Computed properties of FeGa2F9 (P-3m1)

FeGa2F9 was derived from FeAl2F9 (P321; itself made from AlF3 by substitution) by replacing Al by Ga.

How was it computed?
VASP relaxed the cell in PBE, with PBE PAW potentials (F, Fe, Ga_d), a 520 eV cutoff, Gaussian smearing of 0.02 eV. That geometry also served for PBE+U (GPAW; U = 4.0 eV on Fe 3d) and local-orbital LDA+U (GPAW; U = 4.0 eV on Fe 3d).

Computing times, on virtual CPUs of a shared server
Method | k-points | One run
PBE (VASP) | 6×6×4 | not given
PBE+U (GPAW) | 6×6×4 | 2.5 min on 4 CPUs
LDA+U (GPAW) | 6×6×4 | 6 min on 2 CPUs
One run is the wall time to compute the 12-atom cell from scratch, at fixed geometry with those k-points, plus any analysis of its bands, orbitals and charges, which differs between methods.

A machine-learned potential finds that this structure, once disturbed, distorts and gains at least 13 meV per atom. The spins were started parallel, and another order may lie lower.

What does the calculation predict?
Property | PBE | PBE+U | LDA+U
Band gap (eV) | 1.70 | 3.82 | 3.29
Formation energy (eV/atom) | −2.423 | n/a | n/a
Spin moment per atom (μB) | 0.42 | 0.42 | 0.42
Volume per atom (Å³) | 14.31 | n/a | n/a

In PBE the valence edge is mainly Fe d and F p; the conduction edge is mainly Fe d. In Quantum ESPRESSO, PBE gives a band gap of 2.03 eV. mBJ in the program VASP has no result, as it failed a test of convergence.

What is known of its stability?
At 0 K, the machine-learned potential PET-OMat-S finds it unstable, with imaginary vibration at the zone centre (down to 211i cm⁻¹).

Where are the atoms?
The crystal is trigonal (P-3m1). Its primitive cell in extended XYZ format, in Å:
12
Lattice="-2.725 4.7198 0 -2.725 -4.7198 0 0 0 6.6759" pbc="T T T"
F -1.362 -2.36 3.338
F -1.362 2.36 3.338
F -2.725 0 3.338
F -1.374 -0.793 5.547
F -2.725 -3.133 5.547
F -4.076 -0.793 5.547
F -2.725 3.133 1.129
F -1.374 0.793 1.129
F -4.076 0.793 1.129
Ga -2.725 1.573 2.241
Ga -2.725 -1.573 4.435
Fe 0 0 0